Computed properties of Au2Ag3 (C2/m)

The starting structure is a calculated one from the Alexandria database (agm003194881).

We optimised the atoms and lattice with plane-wave r2SCAN in our DFT code, keeping the symmetry. We then ran the hybrid HSE12s (our DFT code) on the result. For comparison we relaxed it with PBEsol (our DFT code) and the machine-learned potential MACE-MPA-0.

Computing times, on virtual CPUs of a shared Intel Xeon server
Method | k-points | One run
r2SCAN (our DFT code) | 12×12×9 | 2.7 min on 4 CPUs
r2SCAN (VASP) | 12×12×9 | not given
PBEsol (our DFT code) | 12×12×9 | 4.2 min on 1 CPU
MS-B86bl (VASP) | 12×12×9 | not given
r2SCAN+SOC (our DFT code) | 12×12×9 | 4.8 min on 4 CPUs
HSE06 (our DFT code) | 10×10×7 | 3 min on 8 CPUs
HSE12s (our DFT code) | 10×10×7 | 2.3 min on 8 CPUs
MACE-MPA-0 | n/a | under 1 s on 1 CPU
One run is the wall time to compute the 5-atom cell from scratch, at fixed geometry with those k-points, plus any analysis of its bands, orbitals and charges, which differs between methods.

HSE12s tends to make a metal's bands too wide and its moments too large, so a GGA is often nearer to measurement. HSE12s is a refit of the screened hybrid HSE06, with more exact exchange of half the range. The density of states is a broadened average over interpolated bands, and can be 20% or more from the value at the Fermi level itself. A review of the runs doubts the density of states from HSE06 (our DFT code) and HSE12s (our DFT code), as the k-mesh, or the interpolation on it, may be too coarse.

Monoclinic, C2/m (No. 12), with a = 9.148 Å, b = 4.111 Å, c = 6.468 Å, β = 134.4°
Ag 2a (0, 0, 0), 4i (0.401, 0, 0.200)
Au 4i (0.200, 0, 0.602)

Formation energy (eV/atom): r2SCAN gives −0.070, PBEsol gives −0.052, MACE-MPA-0 gives −0.052
Volume per atom (Å³): r2SCAN gives 17.37, PBEsol gives 16.76, MACE-MPA-0 gives 17.99
Bulk modulus (GPa): MACE-MPA-0 gives 98
Density of states within 0.4 eV of E_F (states/eV per atom): r2SCAN gives 0.25, PBEsol gives 0.26, HSE12s gives 0.21

It has no band gap in r2SCAN. It has none in HSE06 or HSE12s either.

At 0 K, MACE-MPA-0 finds no imaginary vibration in a supercell of 40 atoms.